Tetragonal Au3Ni5 from first principles

Au3Ni5 was built from Rh3Ni5 (I-4m2) by replacing Rh by Au.

Our DFT code relaxed the cell in PBEsol, with our DFT code's soft PAW datasets, plane waves to 420 eV, Gaussian smearing of 0.1 eV. A copy was also relaxed with the hybrid HSE06 (our DFT code) and the machine-learned potential MACE-MPA-0.

Computing times, on virtual CPUs of a shared AMD EPYC server
Method | k-points | One run
PBEsol (our DFT code) | 10×10×10 | 3.4 min on 2 CPUs
TM (VASP) | 10×10×10 | not given
r2SCAN (our DFT code) | 10×10×10 | 2.5 min on 2 CPUs
HSE12s (our DFT code) | 8×8×8 | 2 min on 16 CPUs
HSE06 (our DFT code) | 8×8×8 | 1.8 min on 16 CPUs
MACE-MPA-0 | n/a | under 1 s on 1 CPU
PBEsol+DMFT (w2dynamics) | 10×10×10 | not given
One run is the wall time to compute the 8-atom cell from scratch, at fixed geometry with those k-points, plus any analysis of its bands, orbitals and charges, which differs between methods. DMFT's k-points and times are for primitive cells, which can have fewer atoms, and one run covers its bands and all the iterations of its loop.

HSE06 tends to make a metal's bands too wide and its moments too large, so a GGA is often nearer to measurement. Bulk Au3Ni5 was computed with parallel spins. At its relaxed geometry under PBEsol, one antiparallel start ends within 15 meV per magnetic atom, so the true order is left open.

The crystal is tetragonal (I-4m2). Its primitive cell in POSCAR format:
Au3Ni5
1.0
0 -3.6933 0
-3.6933 0 0
1.8466 -1.8466 -7.5727
Ni Au
5 3
Direct
0 0 0
0.2502 0.7498 0.4995
0.7498 0.2502 0.5005
0.1335 0.3665 0.733
0.3665 0.1335 0.267
0.5 0.5 0
0.6317 0.8683 0.7366
0.8683 0.6317 0.2634

Method | Formation energy (eV/atom) | Spin moment per atom (μB) | Volume per atom (Å³) | Bulk modulus (GPa)
PBEsol | 0.100 | 0.29 | 12.91 | 202
HSE06 | n/a | 0.58 | n/a | n/a
MACE-MPA-0 | 0.118 | n/a | 13.58 | 160

It has no band gap in PBEsol, and the states at the Fermi level are mainly Ni d. It has none in HSE06 either. Dynamical mean-field theory (PBEsol+DMFT in w2dynamics; U = 8.5 eV and J = 0.93 eV on Ni d) describes the paramagnet at 600 K. Such results depend on U and J. The paramagnet is a Fermi liquid. It has a mass enhancement of 2.7 and no large unscreened d moment.

A sample of this composition has been made, with a cell that fits Fm-3m (Dierner, 2020).

At 0 K, PBEsol finds no imaginary vibration at the zone centre, though r2SCAN in our DFT code finds it unstable, with imaginary vibration at the zone centre (down to 169i cm⁻¹). In PBEsol it is unstable against its elements.